Relaxed structures: CuIn2Te4

Biaxial strain was applied to CuIn2Te4 in the (100) plane. Positive strain is tensile. The atoms and the rest of the lattice relaxed, so that the only stress is the imposed one.

CuIn2Te4 (I-4), -1% biaxial strain in the (100) plane, relaxed in PBEsol (GPAW):
{"group": "C2", "cell": {"a": 8.471, "b": 11.9, "c": 5.924, "beta": 134.37}, "sites": [["Cu", "2a", 0, 0.0002, 0], ["In", "2a", 0, 0.5001, 0], ["In", "2b", 0, 0.2497, 0.5], ["Te", "4c", 0.1954, 0.8668, 0.9268], ["Te", "4c", 0.2321, 0.6332, 0.5396]]}

CuIn2Te4 (I-4), +1% biaxial strain in the (100) plane, relaxed in PBEsol (GPAW):
{"group": "C2", "cell": {"a": 8.454, "b": 12.141, "c": 5.911, "beta": 134.36}, "sites": [["Cu", "2a", 0, 0.9999, 0], ["In", "2a", 0, 0.4998, 0], ["In", "2b", 0, 0.7503, 0.5], ["Te", "4c", 0.1968, 0.1321, 0.9295], ["Te", "4c", 0.2337, 0.3679, 0.5399]]}

CuIn2Te4 (I-4), +2% biaxial strain in the (100) plane, relaxed in PBEsol (GPAW):
{"group": "C2", "cell": {"a": 8.446, "b": 12.261, "c": 5.839, "beta": 133.72}, "sites": [["Cu", "2a", 0, 0, 0], ["In", "2a", 0, 0.5004, 0], ["In", "2b", 0, 0.2495, 0.5], ["Te", "4c", 0.1991, 0.8686, 0.4661], ["Te", "4c", 0.2351, 0.6315, 0.928]]}

CuIn2Te4 (I-4), +2% biaxial strain in the (100) plane, other dimensions held, relaxed in PBEsol (GPAW):
{"group": "C2", "cell": {"a": 8.548, "b": 12.261, "c": 5.984, "beta": 134.43}, "sites": [["Cu", "2a", 0, 0.0001, 0], ["In", "2a", 0, 0.4997, 0], ["In", "2b", 0, 0.7502, 0.5], ["Te", "4c", 0.2008, 0.1305, 0.9371], ["Te", "4c", 0.2374, 0.3695, 0.5394]]}
